Relaxed structures from a DFT study of interstitial Ti in CaF2 (Fm-3m)

They can include metastable forms and reference structures, such as a clean host or a free molecule. Learned potentials proposed many of the starting structures, and made any amorphous part.

A periodic cell (Ca39F78Ti, charge +1, atomic moments summing to 0.9 μB), relaxed in r2SCAN:
118
Lattice="-8.1575 5.4383 8.1575 -8.1575 -8.1575 5.4383 8.1575 5.4383 8.1575" pbc="T T T"
F -1.363 -1.357 1.366
Ca -2.712 -0.009 2.714
F -4.076 -4.079 4.078
F -4.066 -1.377 4.07
F -1.363 -1.36 4.084
F -1.353 1.345 4.061
F -4.136 1.399 4.141
F 1.358 1.361 4.078
Ca -2.702 -2.736 5.443
Ca -5.439 -0.194 5.442
Ca 0.012 -0.013 5.436
Ti -5.436 2.72 5.438
Ca -2.569 2.719 5.438
Ca 2.719 2.718 5.438
Ca -5.438 -5.416 5.453
F -6.738 1.402 6.741
F -4.137 1.404 6.74
F -6.739 4.038 6.735
F -4.134 4.039 6.735
F -6.795 -6.792 6.793
F -6.796 -4.071 6.8
F -4.081 -4.07 6.804
F -6.813 -1.372 6.815
F -4.064 -1.372 6.815
F -1.356 -1.364 6.801
F -1.353 1.343 6.812
F 1.356 1.362 6.793
F -1.354 4.093 6.817
F 1.356 4.075 6.796
F 4.08 4.075 6.8
Ca -8.146 -5.439 8.146
Ca 2.718 5.42 8.15
Ca -5.439 -2.734 8.185
Ca -8.165 -0.007 8.167
Ca -2.712 -0.007 8.166
Ca 0.011 2.719 8.169
Ca -5.438 2.72 8.302
F -9.51 -4.062 9.5
F -6.802 -4.082 9.522
F -4.075 -4.08 9.523
F -9.516 -1.356 9.517
F -6.795 -1.357 9.521
F -4.083 -1.355 9.521
F -1.363 -1.356 9.515
F -6.815 1.347 9.526
F -4.063 1.347 9.523
F -9.515 1.366 9.516
F -1.363 1.366 9.516
F 1.362 1.351 9.511
F -6.814 4.096 9.518
F -4.062 4.097 9.519
F -1.357 4.08 9.52
F 1.361 4.072 9.524
F 4.075 4.074 9.523
Ca -8.146 -2.707 10.88
Ca -2.732 -2.707 10.88
Ca -10.859 0.018 10.873
Ca -5.439 -0.008 10.895
Ca -0.019 0.017 10.872
Ca -8.167 2.723 10.888
Ca -2.711 2.722 10.887
Ca 2.718 2.697 10.862
Ca -0.009 5.429 10.87
Ca -5.438 5.455 10.884
F -9.519 -1.358 12.23
F -6.797 -1.361 12.246
F -4.082 -1.363 12.245
F -1.357 -1.358 12.231
F -12.223 -1.343 12.248
F -9.516 1.361 12.239
F -6.799 1.36 12.237
F -4.079 1.358 12.238
F -1.363 1.359 12.236
F 1.357 1.36 12.237
F -6.795 4.08 12.227
F -4.08 4.08 12.228
F -1.358 4.078 12.242
F 1.346 4.064 12.224
F -4.076 6.8 12.235
F -1.365 6.784 12.218
F 1.417 6.838 12.3
Ca -10.869 -2.71 13.603
Ca -0.008 -2.71 13.603
Ca -8.167 -0.003 13.586
Ca -2.711 -0.005 13.586
Ca -5.438 2.727 13.579
Ca -0.019 2.702 13.599
Ca -2.731 5.426 13.593
Ca -0.147 8.158 13.597
F -12.24 -1.354 14.948
F -4.062 1.373 14.947
F -4.075 6.799 14.948
F -9.522 -1.361 14.954
F -6.816 -1.378 14.952
F -4.063 -1.379 14.955
F -1.356 -1.362 14.951
F -9.515 1.352 14.957
F -6.815 1.372 14.951
F -1.364 1.351 14.957
F -6.796 4.075 14.95
F -4.082 4.075 14.952
F -1.359 4.075 14.956
F -1.366 6.782 14.973
F -1.366 9.531 14.974
Ca -5.439 -0.001 16.17
Ca -10.889 0 16.305
Ca -8.166 2.726 16.307
Ca -2.711 2.726 16.306
Ca -5.438 5.454 16.287
Ca -2.731 8.158 16.327
F -6.737 1.316 17.732
F -4.135 1.317 17.73
F -9.524 1.376 17.662
F -6.812 4.091 17.657
F -4.064 4.093 17.655
F -4.081 6.792 17.671
Ca -5.437 2.914 19.03
F -6.811 4.094 20.402

A periodic cell (Ca39F78Ti, charge +3, atomic moments summing to 0.9 μB), relaxed in r2SCAN:
118
Lattice="-8.1575 5.4383 8.1575 -8.1575 -8.1575 5.4383 8.1575 5.4383 8.1575" pbc="T T T"
F -1.37 -1.417 1.357
Ca -2.745 -0.02 2.717
F -4.067 -4.053 4.086
F -4.083 -1.335 4.081
F -1.352 -1.324 4.072
F 1.393 1.315 4.08
F -4.093 1.42 4.074
F -1.378 1.377 4.093
Ca -5.405 -5.446 5.43
Ca -2.682 -2.691 5.421
Ca -5.439 0.031 5.401
Ca -2.747 2.706 5.439
Ca -0.012 -0.003 5.465
Ca 2.705 2.696 5.456
F -6.759 -6.857 6.747
F -4.08 4.091 6.747
F -1.373 4.101 6.706
F -3.995 -4.07 6.782
F -7.079 -1.395 6.787
F -4.118 -1.317 6.77
F -1.374 -1.342 6.806
F -6.783 1.359 6.792
F -4.082 1.369 6.786
F -1.371 1.397 6.784
F 1.336 1.386 6.801
F -6.808 4.04 6.792
F 1.391 4.103 6.833
F 4.075 4.054 6.797
F -6.67 -4.028 6.952
Ca -8.138 -5.784 8.098
Ca -8.251 -2.827 8.097
Ca -5.178 -2.699 8.136
Ca -2.696 0.035 8.153
Ca -8.114 0.236 8.196
Ca -5.407 2.735 8.15
Ca -0.008 2.726 8.171
Ca 2.766 5.453 8.187
F -9.902 -4.013 9.089
F -9.578 -1.505 9.425
F -6.889 -1.481 9.424
F -4.152 -4.095 9.528
F -1.353 -1.371 9.506
F -4.072 -1.334 9.532
F -9.517 1.329 9.54
F -6.759 1.347 9.549
F -4.075 1.37 9.529
F -1.354 1.367 9.493
F 1.345 1.376 9.528
F -6.786 4.052 9.514
F -4.068 4.088 9.498
F -1.367 4.096 9.482
F 1.366 4.094 9.514
F 4.089 4.086 9.513
F -7.176 -4.135 9.572
Ca 0.003 -0.044 10.84
Ca -2.737 2.723 10.838
Ca -0.005 5.462 10.833
Ca -2.705 -2.742 10.892
Ca -5.375 0.039 10.924
Ca -10.872 0.064 10.935
Ca 2.745 2.728 10.852
Ca -8.149 2.752 10.899
Ca -5.406 5.412 10.864
Ca -8.101 -2.655 11.158
F -1.382 1.334 12.123
F -4.044 -1.368 12.237
F -1.334 -1.403 12.224
F -12.239 -1.345 12.188
F -9.509 -1.302 12.239
F 1.396 1.321 12.221
F -9.498 1.391 12.246
F -6.783 1.383 12.238
F -6.795 4.093 12.239
F -1.376 4.095 12.228
F 1.382 4.088 12.2
F -4.076 6.795 12.231
F -1.372 6.779 12.233
F 1.346 6.791 12.227
F -6.743 -1.299 12.257
F -4.065 1.36 12.327
F -4.076 4.068 12.267
Ca 0 2.68 13.265
Ca -10.894 -2.7 13.586
Ca -2.644 -0.043 13.56
Ca -8.132 0.06 13.627
Ca -5.471 2.752 13.565
Ca -2.754 5.441 13.561
Ca -0.022 8.146 13.56
F -0.993 1.17 14.758
F -1.38 -1.482 14.927
F -12.226 -1.354 14.941
F -9.508 -1.344 14.929
F -6.795 -1.342 14.947
F -4.098 6.749 14.943
F -1.367 9.443 14.946
F -4.073 -1.268 14.957
F -9.46 1.383 14.962
F -6.673 1.381 14.965
F -6.804 4.1 14.952
F -1.376 6.684 14.951
F -3.735 1.513 15.088
F -1.683 3.692 15.052
F -4.136 4.005 15.111
Ca -10.85 -0.017 16.305
Ca -5.482 -0.027 16.329
Ca -8.15 2.728 16.318
Ca -5.509 5.502 16.315
Ca -2.746 8.144 16.311
Ca -0.003 10.8 16.285
Ti -3.079 2.803 16.392
F -4.168 1.539 17.577
F -3.954 4.05 17.629
F -6.821 1.35 17.681
F -9.546 1.356 17.667
F -6.736 4.078 17.672
F -4.083 6.762 17.676
Ca -5.513 2.717 19.094
F -6.807 4.069 20.402

A periodic cell (Ca39F78Ti, charge +3, atomic moments summing to 0.9 μB), relaxed in r2SCAN:
118
Lattice="-8.1575 5.4383 8.1575 -8.1575 -8.1575 5.4383 8.1575 5.4383 8.1575" pbc="T T T"
Ca -0.016 -0.004 0.041
F -1.362 -1.345 1.374
Ca -2.702 -0.017 2.737
F -4.099 -4.048 4.084
F -4.081 -1.36 4.096
F -1.345 -1.346 4.097
F -4.102 1.321 4.113
F -1.343 1.436 4.116
F 1.368 1.393 4.102
Ca 2.803 2.65 5.437
Ca -5.42 -5.415 5.477
Ca -2.707 -2.693 5.457
Ca -5.476 -0.036 5.461
Ca 0.022 -0.01 5.465
Ca -2.764 2.427 5.53
F -4.061 4.173 6.698
F -6.789 -6.796 6.816
F -4.051 -4.078 6.793
F -4.068 -1.363 6.814
F -1.364 -1.36 6.818
F -6.825 1.353 6.792
F 1.362 1.418 6.819
F -6.828 4.056 6.823
F -1.457 4.069 6.774
F 1.177 4.144 6.759
F 4.002 4.075 6.803
F -6.77 -4.088 6.864
F -6.794 -1.371 6.889
F -4.13 1.324 6.872
F -1.358 1.305 6.865
Ca -5.373 -2.74 8.129
Ca -8.217 0.037 8.113
Ca -8.117 -5.453 8.163
Ca -2.735 -0.047 8.227
Ca -5.495 2.674 8.196
Ca -0.031 2.66 8.228
Ca 2.804 5.441 8.228
Ca -2.75 5.367 8.43
F -9.808 -1.217 9.401
F -11.865 -4.123 9.494
F -4.037 -4.096 9.512
F -4.189 -1.375 9.547
F -1.4 -1.378 9.547
F -6.806 1.267 9.527
F -4.078 1.356 9.547
F 1.34 1.35 9.55
F -9.5 1.45 9.488
F -4.118 4.028 9.535
F -6.804 4.053 9.531
F 1.367 4.074 9.474
F 4.102 4.067 9.54
F -7.092 -1.485 9.635
F -1.378 1.339 9.567
F -1.348 4.043 9.55
F -6.674 -3.987 9.683
F -9.109 -3.719 9.681
Ca -10.766 -2.69 10.836
Ca -10.895 0.31 10.825
Ti -7.742 -2.764 10.928
Ca -2.719 -2.729 10.891
Ca -5.379 0.041 10.914
Ca -0.024 0.009 10.916
Ca -8.139 2.736 10.884
Ca -2.717 2.688 10.938
Ca 2.69 2.741 10.888
Ca -5.465 5.429 10.901
Ca 0.031 5.431 10.88
F -9.128 -1.554 11.926
F -6.682 -1.502 12.142
F -11.898 -1.343 12.242
F -9.5 1.327 12.247
F -6.792 1.319 12.235
F -6.807 4.08 12.25
F -4.085 4.073 12.236
F -1.344 4.074 12.222
F 1.358 4.074 12.249
F -4.064 6.794 12.211
F -1.346 6.797 12.176
F 1.367 6.79 12.221
F -4.04 -1.359 12.266
F -1.326 -1.374 12.263
F -4.07 1.351 12.27
F -1.353 1.354 12.297
F 1.371 1.353 12.272
Ca -2.711 5.46 13.537
Ca -8.117 0.018 13.61
Ca -2.69 -0.033 13.614
Ca -5.465 2.723 13.584
Ca 0.034 2.714 13.597
Ca -0.016 8.134 13.579
F -9.495 -1.366 14.868
F -6.775 -1.363 14.906
F -9.496 1.349 14.935
F -4.097 1.355 14.933
F -4.116 4.124 14.928
F -1.337 4.1 14.87
F -1.383 6.807 14.923
F -12.246 -1.37 14.973
F -4.047 -1.366 14.995
F -1.336 -1.353 15.002
F -1.333 1.348 15.02
F -6.79 1.353 14.962
F -6.803 4.087 14.968
F -4.067 6.782 14.954
F -1.376 9.521 14.951
Ca -2.74 2.779 16.01
Ca -10.847 0.022 16.308
Ca -5.417 -0.03 16.301
Ca -8.176 2.716 16.3
Ca -5.48 5.45 16.315
Ca -2.72 8.19 16.277
F -4.122 6.821 17.635
F -6.723 1.334 17.658
F -9.481 1.359 17.674
F -6.864 4.084 17.687
F -4.159 3.943 17.761
Ca -5.689 2.717 19.05
F -6.73 4.095 20.437

A periodic cell (Ca20F40Ti, charge +3, atomic moments summing to 0.9 μB), relaxed in r2SCAN:
61
Lattice="-2.7192 5.4383 8.1575 8.1575 5.4383 2.7192 -8.1575 5.4383 -2.7192" pbc="T T T"
F -6.672 6.657 -1.548
Ca -2.721 2.697 0.009
Ca -0.08 5.433 0.022
Ca -2.726 8.165 0.007
Ca -5.48 5.435 0.228
F 1.479 9.636 1.183
F -4.091 4.057 1.299
F -6.863 6.816 1.305
F -4.094 6.809 1.305
F -4.082 9.505 1.341
F -1.359 9.497 1.348
F -1.396 4.07 1.363
F 1.319 4.078 1.384
F -1.394 6.799 1.358
F 1.321 6.78 1.384
Ca -0.064 2.733 2.718
Ca -2.747 5.436 2.692
Ca 2.741 5.432 2.745
Ca 7.878 5.431 2.681
Ca -5.435 8.14 2.674
Ca -0.059 8.14 2.712
Ca -2.748 10.869 2.693
F -4.099 6.798 4.028
F -4.134 9.495 4.04
F -1.412 9.506 4.044
F 1.298 9.493 4.028
F -4.141 12.244 4.036
F -1.416 12.236 4.044
F -1.406 4.06 4.09
F 1.366 4.053 4.08
F -1.401 6.808 4.08
F 1.369 6.817 4.079
F 4.08 6.798 4.06
F 6.805 6.806 4.069
F -6.971 9.637 4.209
F -9.38 9.65 4.21
Ca -0.012 5.436 5.16
Ca -2.764 8.165 5.381
Ca 2.727 8.167 5.389
Ti -8.184 10.874 5.412
Ca -5.212 10.868 5.424
Ca -0.078 10.873 5.362
Ca -2.774 13.572 5.376
F -6.987 9.646 6.619
F -6.978 12.103 6.625
F -4.078 6.813 6.738
F 1.345 9.518 6.72
F 4.059 9.508 6.742
F 1.344 12.219 6.722
F -4.134 9.487 6.808
F -1.437 9.524 6.761
F -1.44 12.229 6.759
F -4.134 12.252 6.806
F -1.231 6.669 6.917
F 1.182 6.657 6.933
Ca -0.027 8.468 8.131
Ca 2.745 10.87 8.084
Ca -0.027 13.274 8.132
F 1.383 9.522 9.503
F 4.082 9.488 9.456
F 1.385 12.223 9.504

A periodic cell (Ca39F78Ti, charge +3, atomic moments summing to 0.9 μB), relaxed in r2SCAN:
118
Lattice="-8.1575 5.4383 8.1575 -8.1575 -8.1575 5.4383 8.1575 5.4383 8.1575" pbc="T T T"
F -1.374 -1.356 1.375
Ca -2.695 0.022 2.738
F -4.102 -4.104 4.099
F -1.375 -1.372 4.083
F -4.104 -1.338 4.106
F -4.078 1.364 4.078
F -1.353 1.354 4.119
F 1.357 1.353 4.118
Ca 0 -0.053 5.428
Ca -2.738 2.72 5.421
Ca 2.74 2.721 5.424
Ca -5.402 -5.476 5.49
Ca -2.699 -2.735 5.461
Ca -5.4 0.052 5.476
F -6.798 -6.79 6.823
F -6.777 -4.096 6.784
F -4.081 -4.079 6.804
F -4.085 -1.365 6.79
F -1.36 -1.383 6.808
F -6.777 -1.324 6.768
F -1.382 1.325 6.83
F 1.38 1.328 6.831
F -6.796 1.385 6.788
F -4.073 1.361 6.807
F -6.804 4.112 6.807
F -4.075 4.078 6.793
F -1.378 4.097 6.811
F 1.379 4.096 6.814
F 4.078 4.082 6.796
Ca -0.003 2.716 7.885
Ca -2.758 -0.054 8.12
Ca -5.459 2.735 8.136
Ca -8.155 -5.467 8.201
Ca -5.419 -2.72 8.176
Ca -8.156 0.053 8.168
Ca -8.159 5.424 8.214
F -9.518 -4.077 9.515
F -6.795 -4.079 9.52
F -4.079 -4.08 9.518
F -9.513 -1.352 9.478
F -6.803 -1.352 9.479
F -4.08 -1.364 9.517
F -1.379 -1.356 9.497
F -4.051 1.339 9.491
F -9.532 1.371 9.513
F -6.782 1.373 9.513
F -6.782 4.082 9.528
F -4.056 4.106 9.498
F 4.054 4.107 9.496
F -1.205 1.493 9.685
F 1.204 1.493 9.678
F -1.208 3.932 9.662
F 1.2 3.932 9.668
Ca -8.158 -2.689 10.835
Ca -2.742 -2.74 10.874
Ca 0.002 -0.31 10.885
Ca -10.854 -0.021 10.859
Ca -5.462 -0.02 10.859
Ca -8.158 2.719 10.877
Ca -2.993 2.72 10.878
Ti -0.001 2.719 10.877
Ca 2.993 2.72 10.877
Ca -5.461 5.46 10.896
Ca -0.002 5.748 10.87
F -1.206 1.505 12.092
F 1.203 1.505 12.088
F -1.201 3.944 12.071
F 1.208 3.945 12.074
F -12.239 -1.353 12.234
F -9.516 -1.366 12.211
F -6.798 -1.366 12.213
F -4.073 -1.352 12.23
F -9.534 1.357 12.227
F -6.783 1.358 12.224
F -6.783 4.067 12.24
F -4.079 6.804 12.238
F -1.385 -1.338 12.274
F -4.056 1.335 12.258
F -4.051 4.102 12.263
F -1.383 6.793 12.255
F 1.379 6.792 12.257
Ca -10.911 -2.682 13.546
Ca -5.4 -2.678 13.545
Ca -8.156 0.016 13.541
Ca -2.754 -0.037 13.646
Ca -5.459 2.703 13.617
Ca -2.758 5.493 13.636
Ca -0.003 8.202 13.627
Ca 0.004 2.723 13.869
F -9.542 -1.378 14.917
F -6.772 -1.381 14.918
F -9.511 1.326 14.948
F -1.376 1.344 14.944
F -1.379 4.113 14.92
F -12.233 -1.367 14.959
F -4.082 -1.364 14.962
F -1.358 -1.35 14.98
F -6.801 1.324 14.95
F -4.076 1.359 14.959
F -6.797 4.056 14.961
F -4.074 4.074 14.95
F -4.084 6.801 14.964
F -1.361 6.823 14.951
F -1.355 9.553 14.962
Ca -10.901 0.022 16.315
Ca -5.414 0.022 16.318
Ca -8.155 2.673 16.285
Ca -2.739 2.718 16.331
Ca -5.401 5.385 16.279
Ca -2.699 8.175 16.296
F -9.52 1.36 17.673
F -6.795 1.358 17.677
F -4.078 1.361 17.677
F -6.775 4.081 17.658
F -4.079 4.073 17.674
F -4.105 6.777 17.651
Ca -5.415 2.697 19.036
F -6.772 4.098 20.433

A periodic cell (Ca20F40Ti, charge +2, atomic moments summing to 1.8 μB), relaxed in r2SCAN:
61
Lattice="-2.7192 5.4383 8.1575 8.1575 5.4383 2.7192 -8.1575 5.4383 -2.7192" pbc="T T T"
F -6.796 6.81 -1.37
Ca -5.425 5.436 -0.227
Ca -2.7 2.725 -0.011
Ca -2.698 8.151 -0.008
F -1.36 4.063 1.343
F 1.349 4.073 1.338
F -1.36 6.807 1.343
F 1.351 6.801 1.337
F -4.069 9.524 1.312
F -1.35 9.511 1.332
F 1.363 9.504 1.348
F -4.165 4.164 1.441
F -6.699 6.708 1.433
F -4.163 6.708 1.44
Ca 0.006 2.712 2.689
Ti -5.435 5.437 2.705
Ca -2.504 5.436 2.715
Ca 2.683 5.436 2.673
Ca 0.006 8.164 2.686
Ca -5.434 8.383 2.703
Ca -2.684 10.872 2.666
F -4.17 6.709 3.978
F 4.09 6.789 4.031
F -1.351 9.496 4.04
F -1.351 12.253 4.038
F -1.362 4.061 4.089
F 1.33 4.085 4.058
F -1.361 6.814 4.088
F 1.33 6.79 4.055
F 6.807 6.8 4.052
F -9.52 9.512 4.078
F -6.801 9.521 4.097
F -4.043 9.521 4.072
F -4.042 12.227 4.07
F 1.458 9.602 4.153
Ca 2.723 7.928 5.424
Ca -2.718 8.15 5.44
Ca -0.212 10.875 5.411
Ca -2.718 13.599 5.439
Ca -0.027 5.437 5.463
Ca -5.394 10.875 5.455
F 1.449 9.604 6.688
F 3.986 9.603 6.697
F 1.45 12.147 6.689
F -4.073 6.808 6.782
F -1.363 6.8 6.796
F 1.357 6.789 6.816
F -6.769 9.498 6.789
F -4.062 9.511 6.79
F -1.353 9.504 6.785
F -4.062 12.239 6.79
F -1.355 12.247 6.785
F -6.77 12.253 6.788
Ca -2.716 5.435 8.145
Ca -0.013 8.162 8.138
Ca -2.716 10.874 8.143
Ca -0.013 13.587 8.14
Ca 2.713 10.874 8.356
F 1.339 9.496 9.497
F 4.085 9.502 9.499
F 1.34 12.252 9.497

A periodic cell (Ca20F40Ti, charge +4), relaxed in HSE06:
61
Lattice="-2.7192 5.4383 8.1575 8.1575 5.4383 2.7192 -8.1575 5.4383 -2.7192" pbc="T T T"
F -6.82 6.732 -1.446
F -4.11 4.094 -1.225
F -4.125 6.855 -1.237
Ca -5.463 5.455 -0.058
Ca -2.663 2.751 0.01
Ca -2.787 8.219 -0.031
F -0.917 3.806 1.14
F -6.778 6.753 1.346
F 1.312 9.552 1.318
F 4.088 4.151 1.413
F 0.954 6.783 1.406
F 3.97 6.887 1.379
F -1.449 9.346 1.368
F -4.257 9.528 1.395
F -1.845 6.197 1.535
F -3.742 4.378 1.553
F 1.497 4.148 1.659
F -4.159 6.756 1.653
Ca -0.043 2.308 2.642
Ca -0.123 5.29 2.694
Ca 2.929 5.549 2.756
Ca -5.666 8.296 2.754
Ca 0.036 8.453 2.764
Ca -2.831 10.86 2.791
Ti -3.174 5.629 2.852
F -1.948 4.247 3.483
F -1.679 6.609 3.896
F -4.079 6.792 4.016
F -9.596 9.528 3.978
F 6.679 6.594 4.054
F 1.12 6.675 4.06
F 3.995 6.969 4.139
F -4.163 9.513 4.084
F -1.356 9.521 4.131
F 1.5 9.499 4.094
F -1.421 12.243 4.114
F -4.143 12.329 4.146
F 0.739 3.971 4.25
F -6.864 9.597 4.217
Ca 2.623 8.146 5.542
Ca -2.771 8.236 5.478
Ca -5.493 10.922 5.523
Ca 0.025 10.905 5.496
Ca -2.764 13.571 5.469
Ca -0.025 5.534 5.793
F 3.904 9.871 6.619
F -4.158 6.842 6.742
F -4.13 9.56 6.728
F -1.452 6.873 6.778
F -1.354 9.527 6.825
F -1.357 12.271 6.8
F 1.344 12.309 6.824
F 1.321 6.875 6.908
F 1.318 9.549 6.853
F -4.112 12.299 6.89
Ca -2.734 10.861 7.874
Ca -0.043 8.231 8.245
Ca 2.574 10.95 8.234
Ca -0.06 13.639 8.179
F 4.011 9.529 9.41
Ca 5.33 10.854 10.783

A periodic cell (Ca20F40Ti, charge +3, net moment 1 μB), relaxed in HSE06:
61
Lattice="-2.7192 5.4383 8.1575 8.1575 5.4383 2.7192 -8.1575 5.4383 -2.7192" pbc="T T T"
F -6.843 6.756 -1.394
F -4.133 4.092 -1.255
F -4.137 6.838 -1.28
Ca -2.692 2.751 0.002
Ca -5.456 5.467 -0.021
Ca -2.798 8.163 0.015
F -1.024 3.891 1.178
F 1.299 9.55 1.336
F 4.08 4.123 1.409
F -6.833 6.762 1.361
F 1.019 6.787 1.402
F 3.978 6.862 1.373
F -1.457 9.396 1.382
F -4.238 9.533 1.395
F -3.806 4.276 1.514
F -1.745 6.404 1.493
F -4.192 6.769 1.548
F 1.438 4.162 1.593
Ca -0.077 2.373 2.674
Ca -0.155 5.344 2.7
Ca 2.904 5.518 2.744
Ti -3.132 5.558 2.812
Ca -5.608 8.238 2.752
Ca -0.002 8.429 2.772
Ca -2.835 10.866 2.782
F -1.822 4.169 3.641
F -1.507 6.666 4.005
F 1.184 6.697 4.042
F -4.042 6.788 4.031
F -9.597 9.538 3.995
F 6.683 6.643 4.066
F 4 6.929 4.119
F -4.159 9.51 4.083
F -1.373 9.535 4.133
F 1.453 9.509 4.094
F -1.438 12.232 4.116
F -4.153 12.296 4.12
F 0.88 4.033 4.196
F -6.87 9.58 4.184
Ca -2.8 13.628 5.422
Ca -2.769 8.195 5.46
Ca 2.647 8.172 5.52
Ca -5.502 10.911 5.494
Ca -0.002 10.909 5.502
Ca -0.042 5.535 5.752
F -4.14 9.546 6.722
F 3.928 9.726 6.711
F -4.157 6.831 6.762
F -1.443 6.864 6.828
F -1.385 9.533 6.827
F 1.292 9.547 6.843
F -4.133 12.294 6.837
F -1.383 12.286 6.793
F 1.338 12.294 6.831
F 1.315 6.872 6.874
Ca -2.768 10.884 7.876
Ca -0.052 8.225 8.238
Ca 2.612 10.918 8.208
Ca -0.068 13.632 8.177
F 4.007 9.525 9.48
Ca 5.329 10.859 10.816

A periodic cell (Ca20F40Ti, charge +2, net moment 2 μB), relaxed in HSE06:
61
Lattice="-2.7192 5.4383 8.1575 8.1575 5.4383 2.7192 -8.1575 5.4383 -2.7192" pbc="T T T"
F -4.096 4.086 -1.366
F -6.791 6.779 -1.354
F -4.081 6.79 -1.355
Ca -2.735 2.715 -0.003
Ca -5.441 5.441 0.001
Ca -0.03 5.441 -0.007
Ca -2.736 8.153 -0.002
F -4.087 4.079 1.343
F -1.39 6.789 1.349
F 1.32 6.779 1.349
F -1.39 9.518 1.349
F 1.32 9.527 1.349
F -1.375 4.086 1.36
F 1.366 4.089 1.365
F 4.076 4.079 1.364
F -4.099 6.782 1.358
F 4.061 6.782 1.353
F -4.099 9.525 1.358
F -6.903 6.886 1.456
Ca -0.003 2.715 2.5
Ca -2.732 5.428 2.703
Ca 2.717 5.428 2.72
Ca 8.127 5.428 2.712
Ti -8.174 8.154 2.716
Ca -5.239 8.153 2.729
Ca -0.056 8.153 2.683
Ca -2.731 10.879 2.702
F 1.349 6.799 4.047
F -9.444 9.421 3.977
F -6.913 9.421 3.987
F 1.349 9.508 4.047
F -4.103 6.779 4.098
F -1.405 6.799 4.07
F 4.07 6.789 4.062
F 6.783 6.782 4.079
F -4.103 9.528 4.099
F -1.405 9.508 4.071
F -4.087 12.218 4.054
F -1.277 3.983 4.164
F 1.254 3.983 4.175
F -1.277 12.324 4.165
Ca -0.017 5.664 5.435
Ca 2.736 8.154 5.395
Ca -0.016 10.643 5.435
Ca -5.459 10.866 5.45
Ca -2.951 13.592 5.422
Ca -2.769 8.153 5.475
F -1.287 12.324 6.696
F 1.244 12.324 6.706
F -4.103 6.789 6.809
F -1.381 6.799 6.824
F 1.372 6.799 6.8
F -4.103 9.518 6.809
F -1.381 9.508 6.824
F 1.372 9.508 6.801
F 4.07 9.527 6.772
F -4.091 12.221 6.794
Ca 0.023 8.153 8.188
Ca 2.699 10.88 8.169
Ca -0.029 13.592 8.371
F 4.066 9.524 9.513

A periodic cell (Ca20F40Ti, charge +1, net moment 1 μB), relaxed in HSE06:
61
Lattice="-2.7192 5.4383 8.1575 8.1575 5.4383 2.7192 -8.1575 5.4383 -2.7192" pbc="T T T"
F -6.797 6.78 -1.376
F -4.091 6.792 -1.357
F -4.097 4.087 -1.346
Ca -2.736 2.715 -0.003
Ca -5.45 5.45 0.012
Ca -2.735 8.153 -0.003
F -1.374 4.087 1.34
F 1.361 4.089 1.343
F -4.088 4.077 1.352
F 4.066 4.076 1.362
F -4.085 6.782 1.358
F -1.38 6.792 1.351
F 1.326 6.78 1.37
F 4.061 6.781 1.374
F -6.859 6.855 1.396
F -4.085 9.525 1.358
F -1.38 9.514 1.351
F 1.326 9.527 1.37
Ca -0.005 2.715 2.523
Ca -2.727 5.425 2.712
Ca 2.708 5.418 2.731
Ti -8.174 8.153 2.716
Ca -5.303 8.153 2.728
Ca -0.044 8.153 2.709
Ca -2.726 10.882 2.711
F -9.489 9.451 4.037
F -6.87 9.452 4.048
F -1.32 4.014 4.104
F 1.299 4.013 4.115
F -4.092 6.779 4.092
F -1.396 6.797 4.069
F 1.354 6.798 4.061
F 4.07 6.792 4.071
F 6.783 6.781 4.059
F -4.092 9.528 4.093
F -1.395 9.509 4.068
F 1.354 9.509 4.061
F -4.098 12.217 4.059
F -1.32 12.293 4.104
Ca -0.016 5.557 5.436
Ca 2.721 8.153 5.414
Ca -0.016 10.75 5.435
Ca -5.464 10.863 5.44
Ca -2.888 13.592 5.423
Ca -2.753 8.153 5.457
F -4.102 6.792 6.8
F -1.387 6.798 6.81
F 1.363 6.797 6.802
F -4.102 9.515 6.8
F -1.387 9.509 6.81
F 1.363 9.51 6.802
F 4.059 9.528 6.778
F -4.105 12.22 6.793
F -1.331 12.294 6.756
F 1.288 12.293 6.767
Ca -2.741 10.888 8.14
Ca 0.011 8.153 8.162
Ca 2.694 10.882 8.159
Ca -0.028 13.592 8.347
F 4.052 9.524 9.513
Ca 5.417 10.857 10.859

A periodic cell (Ca20F40Ti), relaxed in HSE06:
61
Lattice="-2.7192 5.4383 8.1575 8.1575 5.4383 2.7192 -8.1575 5.4383 -2.7192" pbc="T T T"
F -6.777 6.78 -1.377
F -4.08 6.801 -1.358
F -4.069 4.095 -1.342
Ca -2.718 2.718 -0.003
Ca -5.437 5.445 0.007
Ca -2.72 8.157 0
F -1.371 4.096 1.336
F 1.38 4.095 1.341
F -4.059 6.779 1.346
F -4.058 9.535 1.346
F -4.074 4.073 1.359
F 4.078 4.074 1.361
F -6.816 6.821 1.382
F -1.357 6.801 1.351
F 1.34 6.781 1.372
F 4.089 6.78 1.378
F -1.356 9.512 1.352
F 1.34 9.533 1.371
Ca 0.006 2.719 2.608
Ca -2.708 5.432 2.715
Ca 2.72 5.429 2.726
Ti -8.16 8.157 2.718
Ca -5.33 8.157 2.723
Ca -0.009 8.156 2.707
Ca -2.708 10.881 2.714
F -1.335 4.055 4.092
F 1.341 4.054 4.101
F -4.063 6.779 4.096
F -1.372 6.812 4.059
F 1.378 6.811 4.063
F 4.083 6.801 4.078
F 6.787 6.78 4.056
F -9.5 9.494 4.053
F -6.822 9.493 4.057
F -4.063 9.534 4.097
F -1.372 9.501 4.059
F 1.377 9.502 4.062
F -4.092 12.219 4.056
F -1.335 12.258 4.093
Ca 0 5.541 5.436
Ca -2.73 8.156 5.443
Ca 2.728 8.157 5.428
Ca -0.001 10.772 5.436
Ca -5.449 10.867 5.436
Ca -2.822 13.595 5.43
F -4.083 6.8 6.793
F -1.378 6.811 6.808
F 1.373 6.812 6.813
F -4.083 9.514 6.793
F -1.378 9.502 6.808
F 1.373 9.502 6.813
F 4.065 9.533 6.775
F -4.099 12.218 6.805
F -1.343 12.257 6.772
F 1.336 12.258 6.776
Ca -2.72 10.882 8.146
Ca 0.007 8.158 8.163
Ca 2.709 10.884 8.155
Ca -0.005 13.594 8.259
F 4.058 9.533 9.524
Ca 5.436 10.87 10.864
